Relaxed structures: PbSn

A uniaxial stress strained PbSn along [1-100]. Positive strain is tensile. Indices refer to the conventional cell of the ordered crystal (R-3m). On the cubic axes of the simpler crystal in which Pb and Sn aren't told apart, [1-100] is of the type <211>. The atoms and the rest of the lattice relaxed, so that the only stress is the imposed one.

PbSn (R-3m), relaxed in LDA (CP2K):
{"group": "R-3m", "cell": {"a": 4.633, "c": 45.31}, "sites": [["Pb", "6c", 0, 0, 0.0319], ["Pb", "6c", 0, 0, 0.2182], ["Sn", "6c", 0, 0, 0.2808], ["Sn", "6c", 0, 0, 0.4693]]}

PbSn (R-3m), -1% uniaxial strain along [1-100], relaxed in r2SCAN (our DFT code):
{"group": "C2/m", "cell": {"a": 8.208, "b": 4.807, "c": 15.894, "beta": 100.21}, "sites": [["Pb", "4i", 0.0328, 0, 0.0962], ["Pb", "4i", 0.2174, 0, 0.6542], ["Sn", "4i", 0.031, 0.5, 0.5909], ["Sn", "4i", 0.2189, 0.5, 0.1587]]}

PbSn (R-3m), -1% uniaxial strain along [1-100], relaxed in PBEsol (our DFT code):
{"group": "C2/m", "cell": {"a": 8.167, "b": 4.784, "c": 15.817, "beta": 100.21}, "sites": [["Pb", "4i", 0.0328, 0, 0.0962], ["Pb", "4i", 0.2173, 0, 0.6542], ["Sn", "4i", 0.031, 0.5, 0.5909], ["Sn", "4i", 0.2188, 0.5, 0.1587]]}

PbSn (R-3m), -2% uniaxial strain along [1-100], relaxed in r2SCAN (our DFT code):
{"group": "C2/m", "cell": {"a": 8.126, "b": 4.827, "c": 15.934, "beta": 100.38}, "sites": [["Pb", "4i", 0.0334, 0, 0.096], ["Pb", "4i", 0.2167, 0, 0.6545], ["Sn", "4i", 0.0316, 0.5, 0.5906], ["Sn", "4i", 0.2183, 0.5, 0.1589]]}

PbSn (R-3m), -2% uniaxial strain along [1-100], relaxed in PBEsol (our DFT code):
{"group": "C2/m", "cell": {"a": 8.084, "b": 4.805, "c": 15.857, "beta": 100.4}, "sites": [["Pb", "4i", 0.0335, 0, 0.0959], ["Pb", "4i", 0.2167, 0, 0.6544], ["Sn", "4i", 0.0317, 0.5, 0.5907], ["Sn", "4i", 0.2182, 0.5, 0.1589]]}

PbSn (R-3m), -2% uniaxial strain along [1-100], relaxed in HSE06 (our DFT code):
{"group": "C2/m", "cell": {"a": 8.117, "b": 4.819, "c": 15.866, "beta": 100.31}, "sites": [["Pb", "4i", 0.0335, 0, 0.096], ["Pb", "4i", 0.2166, 0, 0.6544], ["Sn", "4i", 0.0318, 0.5, 0.591], ["Sn", "4i", 0.2181, 0.5, 0.1586]]}

PbSn (R-3m), -3% uniaxial strain along [1-100], relaxed in r2SCAN (our DFT code):
{"group": "C2/m", "cell": {"a": 8.042, "b": 4.847, "c": 15.975, "beta": 100.56}, "sites": [["Pb", "4i", 0.0342, 0, 0.0957], ["Pb", "4i", 0.216, 0, 0.6547], ["Sn", "4i", 0.0322, 0.5, 0.5904], ["Sn", "4i", 0.2177, 0.5, 0.1591]]}

PbSn (R-3m), -3% uniaxial strain along [1-100], relaxed in PBEsol (our DFT code):
{"group": "C2/m", "cell": {"a": 8.001, "b": 4.827, "c": 15.9, "beta": 100.67}, "sites": [["Pb", "4i", 0.0342, 0, 0.0957], ["Pb", "4i", 0.2159, 0, 0.6547], ["Sn", "4i", 0.0321, 0.5, 0.5905], ["Sn", "4i", 0.2177, 0.5, 0.1591]]}

PbSn (R-3m), -3% uniaxial strain along [1-100], relaxed in HSE06 (our DFT code):
{"group": "C2/m", "cell": {"a": 8.033, "b": 4.839, "c": 15.903, "beta": 100.48}, "sites": [["Pb", "4i", 0.0342, 0, 0.0958], ["Pb", "4i", 0.2159, 0, 0.6547], ["Sn", "4i", 0.0324, 0.5, 0.5908], ["Sn", "4i", 0.2175, 0.5, 0.1588]]}

PbSn (R-3m), -3% uniaxial strain along [1-100], relaxed in LDA (CP2K):
{"group": "C2/m", "cell": {"a": 7.784, "b": 4.689, "c": 15.444, "beta": 100.46}, "sites": [["Pb", "4i", 0.0339, 0, 0.095], ["Pb", "4i", 0.2162, 0, 0.6554], ["Sn", "4i", 0.0324, 0.5, 0.5914], ["Sn", "4i", 0.2175, 0.5, 0.1583]]}

PbSn (R-3m), -3% uniaxial strain along [1-100], other dimensions held, relaxed in r2SCAN (our DFT code):
{"group": "C2/m", "cell": {"a": 8.043, "b": 4.787, "c": 15.843, "beta": 99.74}, "sites": [["Pb", "4i", 0.0343, 0, 0.0956], ["Pb", "4i", 0.2159, 0, 0.6549], ["Sn", "4i", 0.032, 0.5, 0.5904], ["Sn", "4i", 0.218, 0.5, 0.1591]]}

PbSn (R-3m), -3% uniaxial strain along [1-100], other dimensions held, relaxed in PBEsol (our DFT code):
{"group": "C2/m", "cell": {"a": 8.002, "b": 4.763, "c": 15.762, "beta": 99.74}, "sites": [["Pb", "4i", 0.0345, 0, 0.0955], ["Pb", "4i", 0.2162, 0, 0.6548], ["Sn", "4i", 0.0323, 0.5, 0.5905], ["Sn", "4i", 0.218, 0.5, 0.1591]]}

PbSn (R-3m), -3% uniaxial strain along [1-100], other dimensions held, relaxed in HSE06 (our DFT code):
{"group": "C2/m", "cell": {"a": 8.034, "b": 4.782, "c": 15.768, "beta": 99.78}, "sites": [["Pb", "4i", 0.0342, 0, 0.0957], ["Pb", "4i", 0.2159, 0, 0.6548], ["Sn", "4i", 0.0322, 0.5, 0.5909], ["Sn", "4i", 0.2177, 0.5, 0.1587]]}
